Relaxed structures: Ir3Si2

Films of Ir3Si2 with (11-20) faces were cut to different thicknesses. Each has the bulk's composition, and bare surfaces. The in-plane lattice was held at the bulk's, and all atoms relaxed.

Ir3Si2 (P-3m1), relaxed in r2SCAN+SOC:
{"group": "P-3m1", "cell": {"a": 3.981, "c": 5.135}, "sites": [["Ir", "1a", 0, 0, 0], ["Ir", "2d", "1/3", "2/3", 0.3269], ["Si", "2d", "1/3", "2/3", 0.7961]]}

The (11-20) surface of Ir3Si2 (P-3m1), 4.0 Å film, relaxed in r2SCAN:
10
Lattice="5.1447 0 0 0 6.8918 0 0 0 14.9869" pbc="T T F"
Ir 3.477 1.126 6.53
Si 1.014 1.167 6.488
Si 4.131 5.725 6.488
Ir 1.667 5.766 6.53
Ir 0 3.446 6.594
Ir 0 0 8.392
Ir 1.667 2.32 8.457
Si 4.131 2.279 8.499
Si 1.014 4.613 8.499
Ir 3.477 4.572 8.457

The (11-20) surface of Ir3Si2 (P-3m1), 4.0 Å film, relaxed in PBEsol:
10
Lattice="5.1214 0 0 0 6.8847 0 0 0 14.9869" pbc="T T F"
Ir 3.457 1.133 6.548
Si 0.993 1.164 6.461
Si 4.129 5.721 6.461
Ir 1.664 5.752 6.548
Ir 0 3.442 6.594
Ir 0 0 8.393
Ir 1.664 2.309 8.439
Ir 3.457 4.575 8.439
Si 4.129 2.278 8.526
Si 0.993 4.606 8.526

The (11-20) surface of Ir3Si2 (P-3m1), 4.0 Å film, relaxed in r2SCAN+SOC:
10
Lattice="5.1354 0 0 0 6.8951 0 0 0 14.9869" pbc="T T F"
Ir 3.47 1.122 6.535
Si 1.008 1.175 6.476
Si 4.127 5.72 6.476
Ir 1.666 5.773 6.535
Ir 0 3.448 6.589
Ir 0 0 8.398
Ir 1.666 2.325 8.452
Si 4.127 2.272 8.511
Si 1.008 4.623 8.511
Ir 3.47 4.57 8.452

The (11-20) surface of Ir3Si2 (P-3m1), 6.0 Å film, relaxed in r2SCAN:
15
Lattice="5.1447 0 0 0 6.8918 0 0 0 16.9739" pbc="T T F"
Ir 3.528 1.088 6.531
Si 1.031 1.204 6.469
Si 4.114 5.688 6.469
Ir 1.617 5.804 6.531
Ir 0 3.446 6.67
Ir 0 0 8.487
Ir 1.769 2.235 8.487
Si 4.113 2.314 8.487
Si 1.031 4.578 8.487
Ir 3.375 4.657 8.487
Ir 0 3.446 10.304
Ir 3.528 1.088 10.443
Ir 1.617 5.804 10.443
Si 1.031 1.204 10.505
Si 4.114 5.688 10.505

The (11-20) surface of Ir3Si2 (P-3m1), 6.0 Å film, relaxed in PBEsol:
15
Lattice="5.1214 0 0 0 6.8847 0 0 0 16.9739" pbc="T T F"
Ir 3.504 1.089 6.539
Si 1.013 1.2 6.461
Si 4.109 5.685 6.461
Ir 1.617 5.796 6.539
Ir 0 3.442 6.662
Ir 0 0 8.487
Ir 1.757 2.229 8.487
Si 4.104 2.316 8.487
Si 1.017 4.569 8.487
Ir 3.364 4.656 8.487
Ir 0 3.442 10.312
Ir 3.504 1.089 10.435
Ir 1.617 5.796 10.435
Si 1.013 1.2 10.513
Si 4.109 5.685 10.513

The (11-20) surface of Ir3Si2 (P-3m1), 6.0 Å film, relaxed in r2SCAN+SOC:
15
Lattice="5.1354 0 0 0 6.8951 0 0 0 16.9739" pbc="T T F"
Ir 3.516 1.09 6.528
Si 1.023 1.202 6.467
Si 4.112 5.693 6.467
Ir 1.62 5.806 6.528
Ir 0 3.448 6.66
Ir 0 0 8.487
Ir 1.76 2.238 8.487
Si 4.107 2.314 8.487
Si 1.028 4.582 8.487
Ir 3.375 4.657 8.487
Ir 0 3.448 10.313
Ir 3.516 1.09 10.446
Ir 1.62 5.806 10.446
Si 1.023 1.202 10.507
Si 4.112 5.693 10.507

The (11-20) surface of Ir3Si2 (P-3m1), 7.9 Å film, relaxed in r2SCAN:
20
Lattice="5.1447 0 0 0 6.8918 0 0 0 18.9608" pbc="T T F"
Ir 3.54 1.062 6.548
Si 1.042 1.219 6.454
Si 4.103 5.673 6.454
Ir 1.605 5.83 6.548
Ir 0 3.446 6.628
Ir 1.732 2.261 8.49
Si 4.106 2.313 8.472
Si 1.039 4.578 8.472
Ir 3.412 4.631 8.49
Ir 0 0 8.587
Ir 0 3.446 10.374
Si 1.039 1.132 10.489
Ir 3.412 1.185 10.471
Ir 1.732 5.707 10.471
Si 4.106 5.759 10.489
Ir 0 0 12.332
Ir 1.605 2.384 12.413
Ir 3.54 4.508 12.413
Si 4.103 2.227 12.507
Si 1.042 4.665 12.507

The (11-20) surface of Ir3Si2 (P-3m1), 7.9 Å film, relaxed in PBEsol:
20
Lattice="5.1214 0 0 0 6.8847 0 0 0 18.9608" pbc="T T F"
Si 1.024 1.217 6.444
Si 4.097 5.668 6.444
Ir 3.518 1.063 6.557
Ir 0 3.442 6.625
Ir 1.603 5.822 6.557
Ir 1.726 2.256 8.487
Si 4.099 2.313 8.477
Si 1.023 4.572 8.477
Ir 3.395 4.629 8.487
Ir 0 0 8.585
Ir 0 3.442 10.376
Si 1.023 1.13 10.484
Ir 3.395 1.186 10.474
Ir 1.726 5.698 10.474
Si 4.099 5.755 10.484
Ir 0 0 12.335
Ir 1.603 2.38 12.403
Ir 3.518 4.505 12.403
Si 4.097 2.226 12.517
Si 1.024 4.659 12.517

The (11-20) surface of Ir3Si2 (P-3m1), 7.9 Å film, relaxed in r2SCAN+SOC:
20
Lattice="5.1354 0 0 0 6.8951 0 0 0 18.9608" pbc="T T F"
Ir 3.531 1.066 6.54
Si 1.035 1.218 6.453
Si 4.1 5.677 6.453
Ir 1.604 5.83 6.54
Ir 0 3.448 6.62
Ir 1.727 2.262 8.489
Si 4.101 2.313 8.471
Si 1.035 4.582 8.471
Ir 3.408 4.633 8.489
Ir 0 0 8.581
Ir 0 3.448 10.38
Si 1.035 1.134 10.489
Ir 3.408 1.185 10.472
Ir 1.727 5.71 10.472
Si 4.101 5.761 10.489
Ir 0 0 12.341
Ir 1.604 2.382 12.421
Ir 3.531 4.513 12.421
Si 4.1 2.229 12.508
Si 1.035 4.666 12.508
